Relaxed structures: TiSnS4

In TiSnS4, every Sn atom was replaced by V, Zr or Hf. Each began in the structure of TiSnS4, and the atoms and the lattice relaxed within its symmetry.

TiVS4 (P-3m1), spin-polarized, relaxed in PBE+D3(BJ) (VASP):
{"group": "P-3m1", "cell": {"a": 3.261, "c": 11.049}, "sites": [["S", "2d", "1/3", "2/3", 0.133], ["S", "2d", "1/3", "2/3", 0.6287], ["Ti", "1a", 0, 0, 0], ["V", "1b", 0, 0, 0.5]]}

TiVS4 (P-3m1), held on the lattice of TiSnS4, spin-polarized, relaxed in PBE+D3(BJ) (VASP):
{"group": "P-3m1", "cell": {"a": 3.531, "c": 11.359}, "sites": [["S", "2d", "1/3", "2/3", 0.1204], ["S", "2d", "1/3", "2/3", 0.616], ["Ti", "1a", 0, 0, 0], ["V", "1b", 0, 0, 0.5]]}
